Relaxed structures from a DFT study of H on N's site in GaN (P63mc)

They can include metastable forms and reference structures, such as a clean host or a free molecule. Learned potentials proposed many of the starting structures, and made any amorphous part.

A periodic cell (Ga36HN35, charge +2), relaxed in r2SCAN:
72
Lattice="9.5516 0 0 4.7758 8.2719 0 0 0 10.3689" pbc="T T T"
N 3.19 1.846 1.945
N 6.386 1.848 1.945
N 7.961 4.585 1.945
N 11.162 4.581 1.944
N 6.369 7.346 1.946
N 12.76 7.35 1.946
H 9.539 1.789 2.006
N 4.785 4.592 1.953
N 9.563 7.35 1.952
Ga 4.791 0.906 2.604
Ga 3.207 3.68 2.611
Ga 6.365 3.683 2.611
Ga 4.788 6.417 2.61
Ga 7.977 6.436 2.602
Ga 11.149 6.438 2.602
Ga 1.765 0.82 2.662
Ga 7.829 0.835 2.655
Ga 9.56 3.872 2.664
N 1.602 0.92 4.55
N 4.791 0.919 4.545
N 7.979 0.92 4.55
N 3.198 3.677 4.549
N 6.38 3.678 4.55
N 9.566 3.671 4.549
N 4.789 6.432 4.549
N 7.973 6.433 4.544
N 11.158 6.434 4.544
Ga 9.566 1.837 5.198
Ga 3.213 1.85 5.201
Ga 6.37 1.85 5.199
Ga 4.789 4.596 5.197
Ga 7.955 4.601 5.2
Ga 11.177 4.603 5.203
Ga 6.377 7.332 5.201
Ga 12.753 7.335 5.201
Ga 9.565 7.353 5.195
N 3.194 1.833 7.143
N 6.375 1.834 7.142
N 9.561 1.833 7.146
N 4.785 4.589 7.14
N 7.968 4.592 7.143
N 11.153 4.592 7.145
N 6.378 7.345 7.143
N 9.56 7.348 7.14
N 12.745 7.345 7.142
Ga 1.614 0.906 7.754
Ga 4.786 0.91 7.777
Ga 7.956 0.906 7.752
Ga 3.198 3.674 7.777
Ga 6.372 3.674 7.777
Ga 9.56 3.686 7.754
Ga 4.785 6.422 7.777
Ga 7.974 6.431 7.778
Ga 11.148 6.432 7.777
N 1.612 0.912 9.743
N 4.789 0.918 9.733
N 7.963 0.913 9.739
N 3.197 3.677 9.731
N 6.38 3.678 9.731
N 9.562 3.686 9.745
N 4.787 6.433 9.73
N 7.973 6.435 9.735
N 11.154 6.435 9.733
Ga 9.561 1.837 10.121
Ga 3.209 1.848 10.351
Ga 6.367 1.849 10.353
Ga 4.787 4.596 10.365
Ga 7.956 4.603 10.357
Ga 11.17 4.602 10.351
Ga 6.377 7.335 10.356
Ga 12.749 7.336 10.353
Ga 9.564 7.354 10.364

A periodic cell (Ga36HN35, charge -2), relaxed in r2SCAN:
72
Lattice="9.5516 0 0 4.7758 8.2719 0 0 0 10.3689" pbc="T T T"
Ga 3.213 1.808 0.017
Ga 6.449 1.812 0.027
Ga 9.628 1.78 0.049
Ga 4.812 4.573 0.02
Ga 8.032 4.556 0.034
Ga 11.152 4.553 0.019
Ga 6.41 7.339 0.017
Ga 9.585 7.339 0.018
Ga 12.781 7.359 0.036
H 8.801 2.572 1.264
N 3.171 1.797 1.967
N 6.413 1.816 1.976
N 11.064 4.507 1.985
N 4.747 4.566 1.968
N 7.913 4.681 1.976
N 6.385 7.305 1.956
N 9.576 7.346 1.966
N 12.756 7.383 1.988
Ga 1.363 0.941 2.461
Ga 4.803 0.908 2.598
Ga 3.148 3.632 2.592
Ga 6.383 3.67 2.587
Ga 4.787 6.421 2.588
Ga 11.155 6.409 2.595
Ga 7.968 6.466 2.615
Ga 8.193 1.085 2.677
Ga 9.384 3.532 2.672
N 1.606 0.913 4.533
N 3.202 3.671 4.55
N 4.802 0.913 4.555
N 6.385 3.675 4.555
N 4.794 6.415 4.552
N 7.987 6.446 4.571
N 11.165 6.427 4.551
N 7.966 0.896 4.657
N 9.571 3.715 4.654
Ga 3.191 1.82 5.154
Ga 6.386 1.837 5.2
Ga 9.578 1.842 5.184
Ga 4.793 4.583 5.191
Ga 7.966 4.61 5.205
Ga 11.174 4.602 5.201
Ga 12.756 7.335 5.199
Ga 6.383 7.363 5.166
Ga 9.583 7.35 5.2
N 3.225 1.827 7.118
N 9.588 1.822 7.139
N 11.194 4.594 7.149
N 6.39 7.324 7.124
N 6.389 1.831 7.154
N 4.804 4.575 7.151
N 7.97 4.589 7.151
N 9.588 7.338 7.16
N 12.763 7.318 7.154
Ga 1.631 0.898 7.746
Ga 4.804 0.91 7.798
Ga 7.994 0.899 7.764
Ga 3.212 3.654 7.791
Ga 6.397 3.661 7.808
Ga 9.585 3.669 7.751
Ga 4.805 6.415 7.793
Ga 7.982 6.421 7.794
Ga 11.18 6.415 7.82
N 1.69 0.867 9.655
N 4.829 0.908 9.748
N 7.993 0.877 9.687
N 3.221 3.655 9.745
N 9.609 3.681 9.655
N 4.812 6.41 9.743
N 8.004 6.412 9.737
N 6.41 3.659 9.754
N 11.187 6.413 9.772

A periodic cell (Ga36HN35, charge -2, atomic moments summing to 1.3 μB), relaxed in r2SCAN:
72
Lattice="9.5516 0 0 4.7758 8.2719 0 0 0 10.3689" pbc="T T T"
Ga 3.206 1.822 0.031
Ga 6.44 1.807 0.047
Ga 4.826 4.576 0.021
Ga 8.028 4.566 0.045
Ga 11.181 4.587 0.012
Ga 9.58 7.345 0.02
Ga 12.773 7.345 0.02
Ga 6.397 7.361 0.033
Ga 9.578 1.852 0.061
H 8.637 2.453 1.283
N 3.2 1.817 1.97
N 6.384 1.788 1.999
N 4.816 4.57 1.969
N 7.998 4.622 1.992
N 11.181 4.603 1.955
N 9.566 7.345 1.967
N 12.742 7.307 1.962
N 6.382 7.361 1.971
Ga 1.351 1.048 2.532
Ga 4.778 0.905 2.61
Ga 8.137 0.934 2.61
Ga 9.608 3.51 2.579
Ga 6.43 3.643 2.592
Ga 3.202 3.651 2.586
Ga 4.804 6.428 2.588
Ga 7.963 6.449 2.606
Ga 11.149 6.423 2.599
N 1.604 0.916 4.568
N 4.787 0.909 4.569
N 7.953 0.895 4.621
N 3.21 3.672 4.551
N 6.39 3.667 4.558
N 9.567 3.684 4.598
N 4.795 6.418 4.554
N 7.978 6.438 4.567
N 11.155 6.427 4.558
Ga 3.186 1.825 5.173
Ga 6.378 1.829 5.195
Ga 9.562 1.83 5.184
Ga 4.803 4.585 5.188
Ga 7.978 4.598 5.185
Ga 11.166 4.588 5.182
Ga 9.568 7.347 5.201
Ga 12.752 7.334 5.193
Ga 6.383 7.363 5.175
N 3.211 1.828 7.138
N 9.57 1.827 7.143
N 4.808 4.576 7.149
N 7.974 4.589 7.145
N 11.183 4.587 7.136
N 6.387 7.334 7.139
N 12.761 7.32 7.146
N 6.381 1.828 7.153
N 9.573 7.34 7.158
Ga 1.612 0.907 7.77
Ga 4.795 0.911 7.803
Ga 7.981 0.897 7.769
Ga 3.212 3.66 7.787
Ga 6.4 3.658 7.806
Ga 9.58 3.671 7.761
Ga 4.804 6.416 7.792
Ga 7.975 6.421 7.801
Ga 11.168 6.418 7.794
N 1.641 0.904 9.701
N 7.988 0.875 9.692
N 3.23 3.666 9.737
N 9.614 3.709 9.674
N 4.814 6.412 9.741
N 7.989 6.422 9.748
N 11.176 6.429 9.738
N 4.815 0.913 9.751
N 6.42 3.654 9.755

A periodic cell (Ga36HN35, charge -1, atomic moments summing to 0.6 μB), relaxed in r2SCAN:
72
Lattice="9.5516 0 0 4.7758 8.2719 0 0 0 10.3689" pbc="T T T"
Ga 3.184 1.822 0.033
Ga 6.42 1.819 0.03
Ga 4.802 4.572 0.017
Ga 8.002 4.597 0.018
Ga 11.152 4.585 0.001
Ga 9.572 7.35 0.017
Ga 12.767 7.344 0.02
Ga 6.381 7.354 0.029
H 9.015 2.572 1.301
N 3.136 1.783 1.985
N 6.482 1.79 1.984
N 4.777 4.527 1.966
N 11.119 4.542 1.963
N 7.942 4.663 1.967
N 6.38 7.295 1.966
N 9.577 7.348 1.966
N 12.759 7.302 1.966
Ga 1.383 0.883 2.61
Ga 4.812 0.907 2.603
Ga 8.223 0.908 2.636
Ga 3.168 3.625 2.601
Ga 6.412 3.65 2.591
Ga 9.49 3.639 2.627
Ga 4.8 6.376 2.594
Ga 11.154 6.411 2.596
Ga 7.972 6.462 2.617
N 11.165 6.427 4.549
N 1.625 0.898 4.602
N 4.807 0.915 4.556
N 7.989 0.896 4.611
N 3.206 3.661 4.555
N 6.392 3.666 4.55
N 9.571 3.692 4.603
N 4.802 6.405 4.555
N 7.988 6.44 4.57
Ga 3.206 1.819 5.19
Ga 6.399 1.829 5.186
Ga 9.586 1.833 5.197
Ga 4.799 4.572 5.195
Ga 7.968 4.603 5.192
Ga 11.178 4.596 5.189
Ga 6.387 7.342 5.2
Ga 12.763 7.329 5.192
Ga 9.581 7.351 5.201
N 6.379 1.831 7.144
N 7.959 4.6 7.137
N 11.184 4.597 7.133
N 12.758 7.326 7.144
N 3.209 1.827 7.151
N 9.569 1.835 7.15
N 4.796 4.576 7.152
N 6.379 7.336 7.154
N 9.574 7.347 7.159
Ga 9.571 3.694 7.725
Ga 1.609 0.909 7.771
Ga 4.796 0.915 7.806
Ga 7.972 0.9 7.752
Ga 3.203 3.661 7.793
Ga 6.39 3.662 7.798
Ga 4.795 6.414 7.795
Ga 7.974 6.43 7.795
Ga 11.167 6.423 7.798
N 9.584 3.734 9.635
N 1.605 0.916 9.723
N 7.961 0.88 9.686
N 3.203 3.662 9.747
N 6.404 3.662 9.75
N 4.801 6.411 9.745
N 7.979 6.444 9.739
N 11.169 6.432 9.749
N 4.797 0.923 9.762
Ga 9.535 1.866 10.285

A periodic cell (Ga36HN35, charge +1, atomic moments summing to 0.6 μB), relaxed in r2SCAN:
72
Lattice="9.5516 0 0 4.7758 8.2719 0 0 0 10.3689" pbc="T T T"
Ga 4.781 4.601 0.005
Ga 7.967 4.589 0.008
Ga 11.154 4.588 0.018
Ga 9.567 7.355 0.007
Ga 12.751 7.357 0.012
H 9.885 1.423 1.549
N 3.188 1.849 1.94
N 6.352 1.871 1.947
N 6.381 7.32 1.944
N 4.749 4.61 1.959
N 7.928 4.618 1.954
N 11.108 4.573 1.976
N 9.559 7.36 1.961
N 12.751 7.41 1.974
Ga 1.703 0.839 2.583
Ga 4.782 0.916 2.604
Ga 3.17 3.686 2.609
Ga 6.345 3.708 2.606
Ga 4.773 6.441 2.605
Ga 7.979 6.434 2.61
Ga 11.143 6.443 2.611
Ga 7.878 0.959 2.668
Ga 9.476 3.737 2.689
N 1.578 0.935 4.507
N 4.782 0.927 4.548
N 4.779 6.442 4.55
N 7.961 0.931 4.589
N 3.185 3.688 4.553
N 6.368 3.692 4.555
N 9.555 3.711 4.618
N 7.968 6.447 4.555
N 11.154 6.447 4.556
Ga 3.192 1.854 5.177
Ga 6.358 1.864 5.208
Ga 9.554 1.862 5.2
Ga 4.776 4.606 5.197
Ga 7.945 4.617 5.219
Ga 11.162 4.618 5.215
Ga 6.368 7.352 5.181
Ga 9.562 7.361 5.201
Ga 12.744 7.35 5.204
N 3.199 1.84 7.122
N 4.778 4.597 7.146
N 6.378 7.341 7.125
N 6.374 1.844 7.152
N 9.568 1.831 7.152
N 7.963 4.593 7.164
N 11.15 4.598 7.165
N 12.74 7.349 7.152
N 9.564 7.351 7.15
Ga 1.625 0.901 7.736
Ga 4.785 0.917 7.777
Ga 7.962 0.914 7.763
Ga 3.191 3.676 7.783
Ga 6.366 3.682 7.792
Ga 9.559 3.676 7.779
Ga 4.783 6.433 7.782
Ga 7.972 6.433 7.782
Ga 11.151 6.434 7.803
N 1.668 0.879 9.681
N 4.806 0.918 9.732
N 7.978 0.921 9.736
N 3.192 3.677 9.737
N 6.375 3.684 9.741
N 4.787 6.439 9.737
N 7.99 6.42 9.734
N 9.566 3.647 9.765
N 11.161 6.429 9.759
Ga 9.622 1.78 10.195
Ga 3.22 1.841 10.347
Ga 6.383 1.851 10.362
Ga 6.396 7.325 10.358

A periodic cell (Ga36HN35, charge +1, atomic moments summing to 0.6 μB), relaxed in r2SCAN:
72
Lattice="9.5516 0 0 4.7758 8.2719 0 0 0 10.3689" pbc="T T T"
Ga 4.784 4.596 0
Ga 7.971 4.583 0.002
Ga 11.157 4.582 0.012
Ga 9.571 7.35 0
Ga 12.757 7.349 0.004
N 3.198 1.85 1.933
N 6.356 1.865 1.94
N 7.93 4.616 1.95
N 6.377 7.317 1.932
H 9.581 1.824 1.953
N 4.754 4.604 1.954
N 11.11 4.566 1.971
N 9.563 7.355 1.955
N 12.752 7.395 1.967
Ga 1.687 0.847 2.543
Ga 4.78 0.911 2.599
Ga 3.175 3.683 2.605
Ga 6.35 3.701 2.603
Ga 4.778 6.432 2.601
Ga 7.977 6.436 2.602
Ga 11.142 6.431 2.606
Ga 7.846 0.922 2.668
Ga 9.478 3.748 2.68
N 1.581 0.933 4.484
N 4.788 0.924 4.543
N 3.189 3.686 4.548
N 4.782 6.437 4.545
N 7.973 6.442 4.548
N 7.967 0.926 4.575
N 6.374 3.686 4.551
N 9.559 3.703 4.602
N 11.158 6.441 4.551
Ga 3.193 1.849 5.164
Ga 6.364 1.859 5.206
Ga 9.562 1.855 5.191
Ga 4.782 4.6 5.193
Ga 7.952 4.612 5.215
Ga 11.165 4.611 5.211
Ga 12.749 7.346 5.202
Ga 6.372 7.354 5.166
Ga 9.566 7.357 5.194
N 3.203 1.834 7.113
N 6.384 1.836 7.15
N 9.574 1.826 7.141
N 4.785 4.591 7.141
N 6.383 7.338 7.114
N 9.569 7.346 7.142
N 12.745 7.346 7.149
N 7.971 4.586 7.16
N 11.153 4.592 7.161
Ga 1.628 0.898 7.734
Ga 4.79 0.911 7.769
Ga 7.975 0.911 7.768
Ga 3.196 3.67 7.775
Ga 6.373 3.676 7.786
Ga 9.565 3.665 7.782
Ga 4.789 6.427 7.774
Ga 7.977 6.428 7.774
Ga 11.155 6.429 7.796
N 1.68 0.871 9.682
N 4.815 0.912 9.723
N 7.994 0.918 9.746
N 3.196 3.673 9.73
N 6.378 3.679 9.735
N 4.791 6.432 9.728
N 7.995 6.414 9.725
N 9.57 3.634 9.769
N 11.165 6.423 9.753
Ga 9.644 1.766 10.246
Ga 3.231 1.838 10.342
Ga 6.4 7.316 10.348
Ga 6.391 1.846 10.353

A periodic cell (Ga36HN35), relaxed in r2SCAN:
72
Lattice="9.5516 0 0 4.7758 8.2719 0 0 0 10.3689" pbc="T T T"
Ga 11.168 4.544 0.002
Ga 9.72 1.693 0.122
N 3.205 1.821 1.911
N 6.343 1.835 1.927
N 4.759 4.58 1.945
N 7.924 4.644 1.938
N 6.383 7.3 1.906
N 9.574 7.336 1.942
N 11.112 4.549 1.969
N 12.753 7.367 1.959
Ga 1.502 0.93 2.353
Ga 4.763 0.898 2.579
H 8.769 2.361 2.648
Ga 3.18 3.643 2.584
Ga 6.366 3.675 2.582
Ga 4.794 6.419 2.579
Ga 11.155 6.419 2.597
Ga 7.961 6.461 2.584
Ga 7.863 0.908 2.653
Ga 9.473 3.826 2.71
N 1.557 0.938 4.404
N 4.786 0.911 4.529
N 3.194 3.674 4.533
N 6.389 3.669 4.54
N 4.784 6.42 4.529
N 7.973 6.438 4.537
N 11.163 6.427 4.548
N 7.958 0.892 4.58
N 9.574 3.723 4.625
Ga 3.168 1.823 5.117
Ga 6.369 7.373 5.119
Ga 6.369 1.836 5.196
Ga 9.56 1.846 5.162
Ga 4.792 4.582 5.172
Ga 7.957 4.61 5.219
Ga 11.179 4.602 5.223
Ga 9.568 7.348 5.18
Ga 12.755 7.331 5.203
N 3.211 1.812 7.079
N 6.402 1.815 7.144
N 9.583 1.809 7.112
N 4.799 4.568 7.124
N 6.392 7.321 7.079
N 9.583 7.325 7.128
N 7.988 4.564 7.163
N 11.165 4.57 7.17
N 12.758 7.328 7.152
Ga 1.629 0.883 7.724
Ga 4.799 0.895 7.751
Ga 8.006 0.901 7.792
Ga 3.211 3.641 7.763
Ga 9.579 3.621 7.811
Ga 6.387 3.654 7.78
Ga 4.807 6.407 7.759
Ga 7.984 6.414 7.757
Ga 11.168 6.41 7.795
N 1.713 0.835 9.637
N 4.844 0.883 9.702
N 3.217 3.645 9.716
N 6.398 3.651 9.729
N 4.812 6.399 9.712
N 8.02 6.381 9.704
N 11.185 6.393 9.748
N 8.04 0.897 9.757
N 9.594 3.574 9.788
Ga 3.248 1.8 10.326
Ga 6.425 1.811 10.345
Ga 6.425 7.293 10.328
Ga 4.803 4.566 10.361
Ga 8.004 4.55 10.361
Ga 9.59 7.323 10.355
Ga 12.78 7.329 10.364

A periodic cell (Ga36HN35, charge -1, atomic moments summing to 0.6 μB), relaxed in r2SCAN:
72
Lattice="9.5516 0 0 4.7758 8.2719 0 0 0 10.3689" pbc="T T T"
Ga 9.647 1.949 0.132
N 3.195 1.811 1.918
N 6.355 1.827 1.912
N 4.766 4.586 1.917
N 7.937 4.594 1.876
N 11.128 4.563 1.903
N 6.432 7.255 1.89
N 9.57 7.337 1.911
N 12.72 7.348 1.916
Ga 9.478 3.472 2.377
Ga 1.645 0.809 2.549
Ga 3.171 3.658 2.544
Ga 6.374 3.668 2.542
Ga 4.785 6.447 2.542
Ga 8.005 6.378 2.547
Ga 11.147 6.394 2.546
Ga 4.79 0.895 2.563
Ga 7.947 0.938 2.639
H 9.594 0.769 2.672
N 9.579 3.613 4.424
N 1.663 0.9 4.528
N 4.802 0.904 4.516
N 3.212 3.665 4.498
N 6.378 3.662 4.503
N 4.795 6.434 4.503
N 7.994 6.406 4.503
N 11.164 6.408 4.502
N 7.931 0.891 4.599
Ga 9.576 1.797 5.119
Ga 4.795 4.596 5.134
Ga 8.002 4.551 5.097
Ga 11.146 4.558 5.1
Ga 6.401 7.333 5.141
Ga 9.58 7.335 5.141
Ga 3.221 1.834 5.155
Ga 6.374 1.836 5.184
Ga 12.747 7.328 5.169
N 3.216 1.833 7.106
N 6.39 1.832 7.135
N 9.584 1.829 7.077
N 4.795 4.593 7.091
N 7.979 4.58 7.06
N 11.169 4.588 7.066
N 6.389 7.339 7.092
N 9.579 7.347 7.092
N 12.761 7.349 7.125
Ga 1.611 0.914 7.741
Ga 3.202 3.673 7.733
Ga 6.388 3.677 7.735
Ga 9.576 3.668 7.709
Ga 4.799 6.426 7.749
Ga 7.987 6.418 7.714
Ga 11.167 6.421 7.737
Ga 4.798 0.909 7.753
Ga 8.008 0.928 7.77
N 9.58 3.74 9.627
N 1.63 0.924 9.681
N 4.815 0.921 9.699
N 8.041 0.965 9.736
N 3.212 3.679 9.686
N 6.386 3.685 9.684
N 4.803 6.439 9.697
N 7.994 6.447 9.66
N 11.185 6.454 9.687
Ga 3.208 1.836 10.327
Ga 6.414 1.845 10.332
Ga 4.798 4.602 10.336
Ga 7.982 4.612 10.306
Ga 11.168 4.608 10.32
Ga 6.405 7.36 10.32
Ga 9.582 7.353 10.326
Ga 12.773 7.386 10.339

A periodic cell (Ga36HN35, charge -1, atomic moments summing to 0.6 μB), relaxed in r2SCAN:
72
Lattice="9.5516 0 0 4.7758 8.2719 0 0 0 10.3689" pbc="T T T"
Ga 3.14 1.815 0.002
Ga 4.761 4.582 0.007
Ga 7.95 4.569 0.01
Ga 11.107 4.552 0.005
Ga 6.348 7.351 0.012
Ga 9.397 1.729 0.169
N 3.214 1.82 1.948
N 6.34 1.841 1.913
N 12.727 7.331 1.921
N 4.762 4.589 1.957
N 7.939 4.617 1.957
N 11.131 4.6 1.952
N 6.38 7.331 1.963
N 9.549 7.343 1.951
Ga 8.101 1.013 2.341
Ga 1.649 0.883 2.65
Ga 4.801 0.907 2.583
Ga 3.164 3.659 2.587
Ga 6.367 3.668 2.575
Ga 4.772 6.437 2.578
Ga 7.96 6.428 2.603
Ga 11.149 6.44 2.583
Ga 9.525 3.704 2.65
H 10.254 2.21 2.759
N 8.037 0.955 4.402
N 4.809 0.917 4.538
N 3.186 3.671 4.547
N 6.378 3.689 4.534
N 4.796 6.427 4.535
N 11.162 6.447 4.538
N 1.662 0.876 4.626
N 9.556 3.738 4.624
N 7.974 6.433 4.558
Ga 6.426 1.836 5.111
Ga 9.604 1.857 5.143
Ga 12.764 7.393 5.111
Ga 3.221 1.834 5.207
Ga 4.777 4.591 5.174
Ga 7.959 4.604 5.216
Ga 11.162 4.615 5.207
Ga 6.383 7.332 5.216
Ga 9.565 7.353 5.182
N 6.358 1.829 7.078
N 9.54 1.82 7.106
N 4.762 4.581 7.129
N 9.541 7.338 7.133
N 12.727 7.336 7.077
N 3.175 1.83 7.158
N 7.948 4.583 7.167
N 11.134 4.578 7.16
N 6.359 7.331 7.165
Ga 7.943 0.902 7.725
Ga 1.562 0.912 7.796
Ga 4.773 0.908 7.761
Ga 9.537 3.633 7.803
Ga 3.175 3.665 7.793
Ga 6.353 3.657 7.766
Ga 4.757 6.421 7.768
Ga 7.952 6.421 7.8
Ga 11.138 6.423 7.762
N 7.856 0.853 9.632
N 4.73 0.898 9.709
N 3.169 3.66 9.741
N 6.346 3.664 9.716
N 4.761 6.415 9.719
N 7.944 6.417 9.742
N 11.111 6.389 9.714
N 1.53 0.917 9.755
N 9.521 3.602 9.764
Ga 6.326 1.818 10.334
Ga 12.703 7.32 10.34
Ga 9.539 7.337 10.366

A periodic cell (Ga36HN35, charge -1, atomic moments summing to 0.6 μB), relaxed in r2SCAN:
72
Lattice="9.5516 0 0 4.7758 8.2719 0 0 0 10.3689" pbc="T T T"
Ga 6.437 1.811 0.005
Ga 4.812 4.567 0.003
Ga 12.785 7.346 0.001
Ga 9.727 1.798 0.169
N 3.176 1.8 1.932
N 7.936 4.639 1.928
N 6.377 7.283 1.907
N 9.565 7.332 1.944
N 12.734 7.293 1.948
N 6.383 1.787 1.951
N 4.784 4.545 1.952
N 11.153 4.584 1.95
Ga 1.397 0.916 2.382
Ga 4.765 0.898 2.579
Ga 3.179 3.632 2.577
Ga 6.401 3.636 2.579
Ga 9.519 3.727 2.585
Ga 4.79 6.397 2.572
Ga 7.957 6.448 2.578
Ga 11.146 6.411 2.595
Ga 7.985 0.843 2.667
H 8.769 2.304 2.725
N 1.551 0.937 4.433
N 4.774 0.911 4.536
N 3.197 3.671 4.533
N 6.393 3.654 4.541
N 4.778 6.41 4.532
N 7.964 6.439 4.534
N 11.154 6.425 4.549
N 7.928 0.866 4.633
N 9.578 3.719 4.576
Ga 3.158 1.821 5.121
Ga 9.534 1.846 5.144
Ga 6.36 7.374 5.12
Ga 6.363 1.82 5.204
Ga 4.798 4.573 5.165
Ga 7.971 4.601 5.184
Ga 11.166 4.594 5.196
Ga 9.561 7.347 5.175
Ga 12.746 7.319 5.217
N 3.208 1.82 7.088
N 9.578 1.825 7.105
N 4.802 4.57 7.122
N 7.979 4.579 7.136
N 11.175 4.583 7.146
N 6.383 7.335 7.083
N 9.577 7.336 7.125
N 6.395 1.819 7.16
N 12.761 7.332 7.167
Ga 1.616 0.901 7.737
Ga 7.976 6.424 7.75
Ga 4.794 0.903 7.765
Ga 8.012 0.913 7.804
Ga 3.209 3.649 7.764
Ga 9.578 3.648 7.776
Ga 6.392 3.658 7.781
Ga 4.806 6.409 7.765
Ga 11.164 6.418 7.787
N 1.695 0.863 9.649
N 4.84 0.899 9.715
N 9.598 3.648 9.72
N 3.222 3.653 9.717
N 6.406 3.655 9.73
N 4.812 6.399 9.714
N 8.01 6.408 9.696
N 11.186 6.422 9.733
N 8.058 0.922 9.77
Ga 3.235 1.807 10.35
Ga 6.414 7.318 10.334
Ga 8.008 4.573 10.354
Ga 11.174 4.573 10.363
Ga 9.587 7.335 10.36

A periodic cell (Ga36HN35, charge +1, atomic moments summing to 0.6 μB), relaxed in r2SCAN:
72
Lattice="9.5516 0 0 4.7758 8.2719 0 0 0 10.3689" pbc="T T T"
N 3.207 1.836 1.923
N 6.355 1.845 1.939
N 4.761 4.588 1.946
N 7.934 4.608 1.946
N 6.38 7.299 1.921
N 9.567 7.338 1.947
N 11.123 4.557 1.961
N 12.754 7.37 1.958
H 9.101 2.151 2.366
Ga 1.658 0.853 2.503
Ga 4.777 0.895 2.593
Ga 3.184 3.664 2.596
Ga 6.352 3.683 2.597
Ga 4.784 6.416 2.592
Ga 7.974 6.433 2.596
Ga 11.149 6.421 2.601
Ga 7.835 0.885 2.665
Ga 9.497 3.808 2.684
N 1.576 0.925 4.464
N 4.787 0.911 4.537
N 3.19 3.674 4.539
N 6.376 3.673 4.545
N 4.781 6.424 4.537
N 7.973 6.43 4.541
N 11.157 6.427 4.546
N 7.96 0.909 4.572
N 9.559 3.692 4.591
Ga 3.188 1.834 5.15
Ga 6.363 1.844 5.203
Ga 9.56 1.839 5.182
Ga 4.783 4.588 5.187
Ga 7.951 4.601 5.212
Ga 11.167 4.597 5.209
Ga 6.372 7.347 5.151
Ga 9.564 7.346 5.19
Ga 12.748 7.332 5.201
N 3.206 1.819 7.102
N 6.389 1.821 7.147
N 9.577 1.811 7.129
N 4.789 4.577 7.134
N 6.387 7.323 7.101
N 9.572 7.332 7.136
N 12.75 7.334 7.147
N 7.977 4.57 7.156
N 11.156 4.576 7.156
Ga 1.629 0.884 7.724
Ga 4.793 0.897 7.764
Ga 7.983 0.9 7.771
Ga 9.569 3.645 7.783
Ga 3.201 3.653 7.767
Ga 6.377 3.661 7.78
Ga 4.795 6.413 7.766
Ga 7.98 6.414 7.766
Ga 11.159 6.415 7.788
N 1.693 0.85 9.666
N 4.826 0.894 9.717
N 8.007 0.901 9.749
N 3.205 3.654 9.721
N 6.386 3.661 9.731
N 4.8 6.414 9.72
N 8.003 6.392 9.718
N 11.172 6.404 9.745
N 9.58 3.612 9.768
Ga 9.665 1.743 10.283
Ga 3.239 1.819 10.333
Ga 6.409 7.299 10.337
Ga 6.401 1.828 10.35
Ga 4.791 4.578 10.361
Ga 7.981 4.562 10.363
Ga 11.167 4.562 10.368
Ga 9.578 7.331 10.36
Ga 12.765 7.329 10.363
